CuGaSn2O6 (Pmm2)

CuGaSn2O6 was derived from CuInSn2O6 (Pmm2; itself made from PbTiO3 by substitution) by replacing In by Ga.

How was it computed?
VASP relaxed the cell in PBEsol, with PBE PAW potentials (O, Cu, Ga_d, Sn_d), a 520 eV cutoff, Gaussian smearing of 0.1 eV. A copy was also relaxed with the machine-learned potential MACE-MPA-0.

Computing times, on virtual CPUs of a shared server
Method | k-points | One run
PBEsol (VASP) | 9×4×6 | 2.7 min on 4 CPUs
r2SCAN (VASP) | 9×4×6 | 7.3 min on 8 CPUs
HSE03 (VASP) | 5×2×3 | 13 min on 8 CPUs
MACE-MPA-0 | n/a | under 1 s on 1 CPU
One run is the wall time to compute the 10-atom cell from scratch, at fixed geometry with those k-points, plus any analysis of its bands, orbitals and charges, which differs between methods.

An atom moved by 1.2 Å as the cell relaxed, so its bonds may not be those that it was built with. A machine-learned potential finds that this structure, once disturbed, distorts and gains at least 196 meV per atom. The density of states is a broadened average over interpolated bands, and can be 20% or more from the value at the Fermi level itself. The spins were started parallel, and another order may lie lower.

Where are the atoms?
data_CuGaSn2O6
_symmetry_space_group_name_H-M 'Pmm2'
_symmetry_Int_Tables_number 25
_cell_length_a 3.12
_cell_length_b 7.728
_cell_length_c 4.933
_cell_angle_alpha 90
_cell_angle_beta 90
_cell_angle_gamma 90
loop_
_atom_site_label
_atom_site_fract_x
_atom_site_fract_y
_atom_site_fract_z
O1 0.5 0 0.5715
O2 0 0.3127 0.6228
O3 0.5 0.1579 0.0188
O4 0.5 0.5 0.1864
Cu1 0 0.5 0.9223
Ga1 0 0 0.8787
Sn1 0.5 0.2579 0.3888

What does the calculation predict?
Formation energy (eV/atom): PBEsol gives −1.262, MACE-MPA-0 gives −1.322
Spin moment per atom (μB): PBEsol gives 0.02
Volume per atom (Å³): PBEsol gives 11.90, MACE-MPA-0 gives 12.38
Density of states at E_F (states/eV per atom): PBEsol gives 0.16

It has no band gap in PBEsol, and the states at the Fermi level are mainly Cu d and O p.

What is known of its stability?
At 0 K, MACE-MPA-0 finds it unstable, with imaginary vibration at the zone centre (down to 155i cm⁻¹).